Relaxed structures: YSc3InN5

In YSc3InN5, every In atom was replaced by Al or Ga. Each began in the structure of YSc3InN5, and the atoms and the lattice relaxed within its symmetry.

YSc3GaN5 (I4mm), held on the lattice of YSc3InN5, relaxed in PBEsol:
{"group": "I4mm", "cell": {"a": 3.257, "c": 22.909}, "sites": [["Ga", "2a", 0, 0, 0.3966], ["N", "2a", 0, 0, 0.1058], ["N", "2a", 0, 0, 0.3055], ["N", "2a", 0, 0, 0.4917], ["N", "2a", 0, 0, 0.7071], ["N", "2a", 0, 0, 0.8981], ["Sc", "2a", 0, 0, 0.2046], ["Sc", "2a", 0, 0, 0.8032], ["Sc", "2a", 0, 0, 0.988], ["Y", "2a", 0, 0, 0.5993]]}
